Monoclinic Ca3Ni2Sn4 from first principles

The starting structure is a calculated one from the Alexandria database (agm003338649).

Our DFT code relaxed the cell in r2SCAN, with our DFT code's soft PAW datasets, plane waves to 500 eV, Gaussian smearing of 0.1 eV. That geometry also served for the hybrid HSE06 (our DFT code). A copy was also relaxed with PBEsol (our DFT code) and the machine-learned potential MACE-MPA-0.

Computing times, on virtual CPUs of a shared AMD EPYC server
Method | k-points | One run
r2SCAN (our DFT code) | 8×8×4 | 79 s on 2 CPUs
r2SCAN (VASP) | 8×8×4 | not given
PBEsol (our DFT code) | 8×8×4 | 86 s on 1 CPU
r2SCAN (our DFT code, second run) | 8×8×4 | 88 s on 1 CPU
HSE06 (our DFT code) | 8×8×4 | 2.2 min on 8 CPUs
MACE-MPA-0 | n/a | under 1 s on 1 CPU
One run is the wall time to compute the 9-atom cell from scratch, at fixed geometry with those k-points, plus any analysis of its bands, orbitals and charges, which differs between methods.

The properties listed below are for a state with no moment on Ni. HSE06 tends to make a metal's bands too wide and its moments too large, so a GGA is often nearer to measurement. The density of states is a broadened average over interpolated bands, and can be 20% or more from the value at the Fermi level itself.

Property | r2SCAN | HSE06 | PBEsol | MACE-MPA-0
Formation energy (eV/atom) | −0.545 | n/a | −0.559 | −0.520
Volume per atom (Å³) | 23.79 | n/a | 23.12 | 24.18
Bulk modulus (GPa) | n/a | n/a | 59 | 45
Density of states at E_F (states/eV per atom) | 0.52 | 0.40 | 0.55 | n/a
Shear modulus (GPa) | n/a | n/a | 26 | 20
Debye temperature from elasticity (K) | n/a | n/a | 251 | 220
Highest phonon at Γ (cm⁻¹) | n/a | n/a | 236 | 190

It has no band gap in r2SCAN, and the states at the Fermi level are mainly Sn p and Ni d. It has none in HSE06 either.

At 0 K, PBEsol finds no imaginary vibration at the zone centre.

The crystal is monoclinic (C2/m). Its primitive cell in POSCAR format:
Ca3Ni2Sn4
1.0
5.5987 -2.2867 -0.0128
5.5987 2.2867 -0.0128
-2.2581 0 8.3687
Ca Ni Sn
3 2 4
Direct
0 0 0
0.3833 0.3833 0.3113
0.6167 0.6167 0.6887
0.3135 0.3135 0.6353
0.6865 0.6865 0.3647
0.1081 0.1081 0.409
0.8919 0.8919 0.591
0.2882 0.2882 0.9148
0.7118 0.7118 0.0852